Relaxed structures: ZrTiO4

Biaxial strain was applied to ZrTiO4 in the (010) plane. Positive strain is tensile. Indices refer to the conventional cell of the ordered crystal (Pc). The atoms and the rest of the lattice relaxed, so that the only stress is the imposed one.

ZrTiO4 (Pc), -1.2% biaxial strain in the (010) plane, relaxed in LDA (Quantum ESPRESSO):
{"group": "Pc", "cell": {"a": 4.853, "b": 4.98, "c": 5.229, "beta": 96.43}, "sites": [["O", "2a", 0.0475, 0.0491, 0.3877], ["O", "2a", 0.4324, 0.4422, 0.41], ["O", "2a", 0.5563, 0.0492, 0.0457], ["O", "2a", 0.9213, 0.4511, 0.6387], ["Ti", "2a", 0.7525, 0.2807, 0.2999], ["Zr", "2a", 0.29, 0.2165, 0.718]]}

ZrTiO4 (Pc), -2.4% biaxial strain in the (010) plane, relaxed in LDA (Quantum ESPRESSO):
{"group": "Pc", "cell": {"a": 4.794, "b": 5.052, "c": 5.165, "beta": 96.43}, "sites": [["O", "2a", 0.0485, 0.0582, 0.3799], ["O", "2a", 0.4342, 0.4483, 0.4186], ["O", "2a", 0.5563, 0.0488, 0.0453], ["O", "2a", 0.9218, 0.4451, 0.6417], ["Ti", "2a", 0.7493, 0.2861, 0.2949], ["Zr", "2a", 0.2899, 0.2152, 0.7194]]}

ZrTiO4 (Pc), -3.6% biaxial strain in the (010) plane, relaxed in LDA (Quantum ESPRESSO):
{"group": "Pc", "cell": {"a": 4.735, "b": 5.118, "c": 5.102, "beta": 96.43}, "sites": [["O", "2a", 0.0608, 0.0994, 0.3393], ["O", "2a", 0.4455, 0.4874, 0.4631], ["O", "2a", 0.5632, 0.0353, 0.0357], ["O", "2a", 0.9136, 0.4184, 0.6598], ["Ti", "2a", 0.7308, 0.3011, 0.284], ["Zr", "2a", 0.2861, 0.2079, 0.7181]]}

ZrTiO4 (Pc), -3.6% biaxial strain in the (010) plane, other dimensions held, relaxed in LDA (Quantum ESPRESSO):
{"group": "Pc", "cell": {"a": 4.735, "b": 4.915, "c": 5.102, "beta": 96.43}, "sites": [["O", "2a", 0.0431, 0.0378, 0.3976], ["O", "2a", 0.4276, 0.4371, 0.4063], ["O", "2a", 0.5612, 0.0455, 0.0402], ["O", "2a", 0.9226, 0.4534, 0.6351], ["Ti", "2a", 0.7537, 0.2768, 0.2999], ["Zr", "2a", 0.2918, 0.217, 0.7208]]}
